Relaxed structures: HfN

Films of HfN with (001) faces were cut to different thicknesses. Each has the bulk's composition, and bare surfaces. The in-plane lattice was held at the bulk's, and all atoms relaxed.

The (001) surface of HfN (Fm-3m), 4.5 Å film, relaxed in PBE (VASP):
4
Lattice="3.2063 0 0 0 3.2063 0 0 0 15.2673" pbc="T T F"
N 0 0 6.447
Hf 1.603 1.603 6.579
Hf 0 0 8.688
N 1.603 1.603 8.821

The (001) surface of HfN (Fm-3m), 6.8 Å film, relaxed in PBE (VASP):
6
Lattice="3.2063 0 0 0 3.2063 0 0 0 17.5346" pbc="T T F"
N 0 0 6.409
Hf 1.603 1.603 6.626
Hf 0 0 8.767
N 1.603 1.603 8.767
Hf 1.603 1.603 10.908
N 0 0 11.125

The (001) surface of HfN (Fm-3m), 9.1 Å film, relaxed in PBE (VASP):
8
Lattice="3.2063 0 0 0 3.2063 0 0 0 19.802" pbc="T T F"
N 0 0 6.442
Hf 1.603 1.603 6.602
N 1.603 1.603 8.742
Hf 0 0 8.783
Hf 1.603 1.603 11.019
N 0 0 11.06
Hf 0 0 13.2
N 1.603 1.603 13.36

The (001) surface of HfN (Fm-3m), 11.3 Å film, relaxed in PBE (VASP):
10
Lattice="3.2063 0 0 0 3.2063 0 0 0 22.0693" pbc="T T F"
N 0 0 6.417
Hf 1.603 1.603 6.618
Hf 0 0 8.76
N 1.603 1.603 8.78
N 0 0 11.035
Hf 1.603 1.603 11.035
Hf 0 0 13.309
N 1.603 1.603 13.289
Hf 1.603 1.603 15.451
N 0 0 15.652
